Crystal record: Sc2ZrN3 (P-3m1)

Sc2ZrN3 was modelled from Sc2HfN3 (P-3m1) by replacing Hf by Zr.

The geometry is from r2SCAN (our DFT code, 500 eV cutoff) under symmetry constraints. Values from PBEsol (our DFT code) follow a separate relaxation.

Computing times, on virtual CPUs of a shared AMD EPYC server
Method | k-points | One run
r2SCAN (our DFT code) | 14×14×5 | 30 s on 1 CPU
PBEsol (our DFT code) | 14×14×5 | 16 s on 1 CPU
r2SCAN+SOC (our DFT code) | 14×14×5 | 2.3 min on 1 CPU
rMS-RPBEl (VASP) | 14×14×5 | not given
HSE06 (our DFT code) | 11×11×4 | 1.7 min on 4 CPUs
HISS (our DFT code) | 11×11×4 | 1.8 min on 4 CPUs
One run is the wall time to compute the 6-atom cell from scratch, at fixed geometry with those k-points, plus any analysis of its bands, orbitals and charges, which differs between methods.

The plasma energy is the unscreened one, from the bands' slopes on the Fermi surface, which was sampled on a fine grid of its own, and not on the k-mesh. It is not the plasmon's energy, which is shifted by transitions between bands. Among metals that have been measured, Drude fits to optical data mostly come within 10% of such values for simple and noble metals. They are up to about 40% lower for transition metals and their compounds, and lower still for strongly correlated ones. The mean over directions is a root mean square, and can be far from the value in any one direction: here the values in the basal plane and along c differ by a factor of up to 1.5. The resistivity is only the part that phonons cause in a perfect, ordered crystal, by the Boltzmann equation with harmonic phonons and no thermal expansion. In tests, half of 74 compounds measured 1.1 to 2 times r2SCAN's value, or 1.2 to 2.1 times PBEsol's, in part from their defects. A quarter measured more, carbides often several times as much, and a few about a third less than was computed. The mean over directions is the inverse of the mean conductivity, and is near a polycrystal's value.

{"space_group": "P-3m1 (No. 164)", "abc_angstrom": [3.2, 3.2, 7.844], "angles": [90, 90, 120], "sites": [["N", "1b", 0, 0, 0.5], ["N", "2d", 0.6667, 0.3333, 0.1674], ["Sc", "2d", 0.3333, 0.6667, 0.3372], ["Zr", "1a", 0, 0, 0]]}

Property | Method and value
Formation energy (eV/atom) | r2SCAN gives −2.150, PBEsol gives −2.067
Volume per atom (Å³) | r2SCAN gives 11.59, PBEsol gives 11.35
Resistivity from phonons at 300 K (mean over directions), in μΩ cm | r2SCAN gives 18.4, PBEsol gives 15.9
Drude plasma energy (mean over directions), in eV | r2SCAN gives 4.91, PBEsol gives 5.00

It has no band gap in r2SCAN, and the states at the Fermi level are mainly Zr d and Sc d. It has none in HSE06 or HISS either.

At 0 K, r2SCAN finds no imaginary vibration in a supercell of 108 atoms.